Relaxed structures: GaAlGe

Films of GaAlGe with (110) faces were cut to different thicknesses. Each has the bulk's composition, and bare surfaces. Indices refer to the conventional cell of the ordered crystal (F-43m). The in-plane lattice was held at the bulk's, and all atoms relaxed.

GaAlGe (F-43m), relaxed in r2SCAN (VASP):
{"group": "F-43m", "cell": {"a": 6.192}, "sites": [["Al", "4c", 0.25, 0.25, 0.25], ["Ga", "4a", 0, 0, 0], ["Ge", "4b", 0, 0, 0.5]]}

GaAlGe (F-43m), relaxed in PBEsol (GPAW):
{"group": "F-43m", "cell": {"a": 6.201}, "sites": [["Al", "4c", 0.25, 0.25, 0.25], ["Ga", "4a", 0, 0, 0], ["Ge", "4b", 0, 0, 0.5]]}

The (110) surface of GaAlGe (F-43m), 4.4 Å film, relaxed in r2SCAN (VASP):
6
Lattice="6.1916 0 0 0 4.3781 0 0 0 15.1923" pbc="T T F"
Ga 2.918 2.189 6.394
Al 4.752 0 6.465
Ge 0.069 2.189 6.662
Ge 3.165 0 8.53
Al 1.657 2.189 8.727
Ga 6.014 0 8.798

The (110) surface of GaAlGe (F-43m), 4.4 Å film, relaxed in PBEsol (GPAW):
6
Lattice="6.2007 0 0 0 4.3845 0 0 0 15.1923" pbc="T T F"
Al 4.754 0 6.434
Ga 2.938 2.192 6.427
Ge 0.059 2.192 6.684
Ge 3.159 0 8.509
Ga 6.038 0 8.765
Al 1.654 2.192 8.759

The (110) surface of GaAlGe (F-43m), 6.6 Å film, relaxed in r2SCAN (VASP):
9
Lattice="6.1916 0 0 0 4.3781 0 0 0 17.3846" pbc="T T F"
Ga 2.919 2.189 6.268
Ge 0.097 2.189 6.511
Al 4.691 0 6.562
Ge 3.101 0 8.692
Ga 6.187 0 8.692
Al 1.613 2.189 8.692
Al 4.691 0 10.823
Ge 0.097 2.189 10.873
Ga 2.919 2.189 11.116

The (110) surface of GaAlGe (F-43m), 6.6 Å film, relaxed in PBEsol (GPAW):
9
Lattice="6.2007 0 0 0 4.3845 0 0 0 17.3846" pbc="T T F"
Ga 2.935 2.192 6.276
Al 4.692 0 6.543
Ge 0.088 2.192 6.518
Ge 3.111 0 8.692
Ga 6.191 0 8.692
Al 1.621 2.192 8.692
Al 4.692 0 10.842
Ge 0.088 2.192 10.866
Ga 2.935 2.192 11.108

The (110) surface of GaAlGe (F-43m), 8.8 Å film, relaxed in r2SCAN (VASP):
12
Lattice="6.1916 0 0 0 4.3781 0 0 0 19.5769" pbc="T T F"
Ga 2.864 2.189 6.249
Al 4.605 0 6.357
Ge 0.107 2.189 6.569
Ga 6.152 0 8.499
Ge 3.205 0 8.608
Al 1.643 2.189 8.774
Al 4.739 0 10.803
Ge 0.109 2.189 10.969
Ga 3.056 2.189 11.077
Ge 3.203 0 13.008
Al 1.509 2.189 13.22
Ga 5.959 0 13.328

The (110) surface of GaAlGe (F-43m), 8.8 Å film, relaxed in PBEsol (GPAW):
12
Lattice="6.2007 0 0 0 4.3845 0 0 0 19.5769" pbc="T T F"
Al 4.638 0 6.346
Ga 2.905 2.192 6.338
Ge 0.066 2.192 6.587
Ga 0.002 0 8.514
Ge 3.166 0 8.586
Al 1.624 2.192 8.807
Al 4.724 0 10.77
Ge 0.066 2.192 10.991
Ga 3.102 2.192 11.063
Ge 3.167 0 12.99
Ga 6.005 0 13.239
Al 1.538 2.192 13.231

The (110) surface of GaAlGe (F-43m), 11.0 Å film, relaxed in r2SCAN (VASP):
15
Lattice="6.1916 0 0 0 4.3781 0 0 0 21.7692" pbc="T T F"
Ga 2.898 2.189 6.324
Al 4.555 0 6.448
Ge 0.049 2.189 6.604
Ga 6.14 0 8.558
Ge 3.176 0 8.731
Al 1.604 2.189 8.749
Al 4.77 0 10.885
Ge 0.065 2.189 10.885
Ga 3.211 2.189 10.885
Ge 3.176 0 13.038
Al 1.604 2.189 13.02
Ga 6.14 0 13.211
Ge 0.049 2.189 15.165
Al 4.555 0 15.321
Ga 2.898 2.189 15.445

The (110) surface of GaAlGe (F-43m), 11.0 Å film, relaxed in PBEsol (GPAW):
15
Lattice="6.2007 0 0 0 4.3845 0 0 0 21.7692" pbc="T T F"
Ga 2.981 2.192 6.444
Al 4.631 0 6.464
Ge 6.196 2.192 6.654
Ga 6.163 0 8.625
Ge 3.146 0 8.708
Al 1.592 2.192 8.778
Al 4.727 0 10.885
Ga 3.236 2.192 10.885
Ge 6.176 2.192 10.885
Al 1.592 2.192 12.991
Ge 3.146 0 13.062
Ga 6.163 0 13.145
Ge 6.196 2.192 15.115
Al 4.631 0 15.305
Ga 2.981 2.192 15.326
